Relaxed structures: CaZnSi

In CaZnSi, every Si atom was replaced by Ga, Ge or Sn. Each began in the structure of CaZnSi, and the atoms and the lattice relaxed within its symmetry.

CaZnSi (P63/mmc), relaxed in PBEsol (our DFT code):
{"group": "P6_3/mmc", "cell": {"a": 4.181, "c": 8.075}, "sites": [["Ca", "2a", 0, 0, 0], ["Si", "2d", "1/3", "2/3", 0.75], ["Zn", "2c", "1/3", "2/3", 0.25]]}

CaZnSi (P63/mmc), relaxed in vdW-DF3-opt1 (Quantum ESPRESSO):
{"group": "P6_3/mmc", "cell": {"a": 4.174, "c": 8.067}, "sites": [["Ca", "2a", 0, 0, 0], ["Si", "2d", "1/3", "2/3", 0.75], ["Zn", "2c", "1/3", "2/3", 0.25]]}

CaZnSi (P63/mmc), relaxed in optB88-vdW (VASP):
{"group": "P6_3/mmc", "cell": {"a": 4.226, "c": 8.177}, "sites": [["Ca", "2a", 0, 0, 0], ["Si", "2d", "1/3", "2/3", 0.75], ["Zn", "2c", "1/3", "2/3", 0.25]]}

CaZnSi (P63/mmc), relaxed in HSEsol (our DFT code):
{"group": "P6_3/mmc", "cell": {"a": 4.2, "c": 8.132}, "sites": [["Ca", "2a", 0, 0, 0], ["Si", "2d", "1/3", "2/3", 0.75], ["Zn", "2c", "1/3", "2/3", 0.25]]}

CaZnGa (P63/mmc), unstable to distortion according to a learned potential, relaxed in optB88-vdW (VASP):
{"group": "P6_3/mmc", "cell": {"a": 4.48, "c": 7.363}, "sites": [["Ca", "2a", 0, 0, 0], ["Ga", "2d", "1/3", "2/3", 0.75], ["Zn", "2c", "1/3", "2/3", 0.25]]}

CaZnGa (P63/mmc), unstable to distortion according to a learned potential, relaxed in r2SCAN (our DFT code):
{"group": "P6_3/mmc", "cell": {"a": 4.441, "c": 7.467}, "sites": [["Ca", "2a", 0, 0, 0], ["Ga", "2d", "1/3", "2/3", 0.75], ["Zn", "2c", "1/3", "2/3", 0.25]]}

CaZnGa (P63/mmc), unstable to distortion according to a learned potential, relaxed in HSE06 (our DFT code):
{"group": "P6_3/mmc", "cell": {"a": 4.52, "c": 7.384}, "sites": [["Ca", "2a", 0, 0, 0], ["Ga", "2d", "1/3", "2/3", 0.75], ["Zn", "2c", "1/3", "2/3", 0.25]]}

CaZnGa (P63/mmc), unstable to distortion according to a learned potential, relaxed in HSEsol (our DFT code):
{"group": "P6_3/mmc", "cell": {"a": 4.466, "c": 7.258}, "sites": [["Ca", "2a", 0, 0, 0], ["Ga", "2d", "1/3", "2/3", 0.75], ["Zn", "2c", "1/3", "2/3", 0.25]]}

CaZnGa (P63/mmc), unstable to distortion according to a learned potential, relaxed in LDA (SIESTA):
{"group": "P6_3/mmc", "cell": {"a": 4.402, "c": 6.953}, "sites": [["Ca", "2a", 0, 0, 0], ["Ga", "2d", "1/3", "2/3", 0.75], ["Zn", "2c", "1/3", "2/3", 0.25]]}

CaZnGe (P63/mmc), relaxed in HSEsol (our DFT code):
{"group": "P6_3/mmc", "cell": {"a": 4.256, "c": 8.126}, "sites": [["Ca", "2a", 0, 0, 0], ["Ge", "2d", "1/3", "2/3", 0.75], ["Zn", "2c", "1/3", "2/3", 0.25]]}

CaZnGe (P63/mmc), relaxed in LDA (SIESTA):
{"group": "P6_3/mmc", "cell": {"a": 4.236, "c": 7.791}, "sites": [["Ca", "2a", 0, 0, 0], ["Ge", "2d", "1/3", "2/3", 0.75], ["Zn", "2c", "1/3", "2/3", 0.25]]}

CaZnSn (P63/mmc), unstable to distortion according to a learned potential, relaxed in optB88-vdW (VASP):
{"group": "P6_3/mmc", "cell": {"a": 4.6, "c": 8.097}, "sites": [["Ca", "2a", 0, 0, 0], ["Sn", "2d", "1/3", "2/3", 0.75], ["Zn", "2c", "1/3", "2/3", 0.25]]}

CaZnSn (P63/mmc), unstable to distortion according to a learned potential, relaxed in HSEsol (our DFT code):
{"group": "P6_3/mmc", "cell": {"a": 4.528, "c": 8.272}, "sites": [["Ca", "2a", 0, 0, 0], ["Sn", "2d", "1/3", "2/3", 0.75], ["Zn", "2c", "1/3", "2/3", 0.25]]}

CaZnSn (P63/mmc), unstable to distortion according to a learned potential, relaxed in LDA (SIESTA):
{"group": "P6_3/mmc", "cell": {"a": 4.536, "c": 7.627}, "sites": [["Ca", "2a", 0, 0, 0], ["Sn", "2d", "1/3", "2/3", 0.75], ["Zn", "2c", "1/3", "2/3", 0.25]]}

CaZnGe (P63/mmc), held on the lattice of CaZnSi, relaxed in PBEsol (our DFT code):
{"group": "P6_3/mmc", "cell": {"a": 4.181, "c": 8.075}, "sites": [["Ca", "2a", 0, 0, 0], ["Ge", "2d", "1/3", "2/3", 0.75], ["Zn", "2c", "1/3", "2/3", 0.25]]}

CaZnGe (P63/mmc), held on the lattice of CaZnSi, relaxed in optB88-vdW (VASP):
{"group": "P6_3/mmc", "cell": {"a": 4.226, "c": 8.176}, "sites": [["Ca", "2a", 0, 0, 0], ["Ge", "2d", "1/3", "2/3", 0.75], ["Zn", "2c", "1/3", "2/3", 0.25]]}

CaZnGe (P63/mmc), held on the lattice of CaZnSi, relaxed in r2SCAN (our DFT code):
{"group": "P6_3/mmc", "cell": {"a": 4.195, "c": 8.282}, "sites": [["Ca", "2a", 0, 0, 0], ["Ge", "2d", "1/3", "2/3", 0.75], ["Zn", "2c", "1/3", "2/3", 0.25]]}

CaZnGe (P63/mmc), held on the lattice of CaZnSi, relaxed in HSE06 (our DFT code):
{"group": "P6_3/mmc", "cell": {"a": 4.237, "c": 8.249}, "sites": [["Ca", "2a", 0, 0, 0], ["Ge", "2d", "1/3", "2/3", 0.75], ["Zn", "2c", "1/3", "2/3", 0.25]]}

CaZnGe (P63/mmc), held on the lattice of CaZnSi, relaxed in HSEsol (our DFT code):
{"group": "P6_3/mmc", "cell": {"a": 4.2, "c": 8.135}, "sites": [["Ca", "2a", 0, 0, 0], ["Ge", "2d", "1/3", "2/3", 0.75], ["Zn", "2c", "1/3", "2/3", 0.25]]}

CaZnGe (P63/mmc), held on the lattice of CaZnSi, relaxed in LDA (SIESTA):
{"group": "P6_3/mmc", "cell": {"a": 4.169, "c": 7.806}, "sites": [["Ca", "2a", 0, 0, 0], ["Ge", "2d", "1/3", "2/3", 0.75], ["Zn", "2c", "1/3", "2/3", 0.25]]}
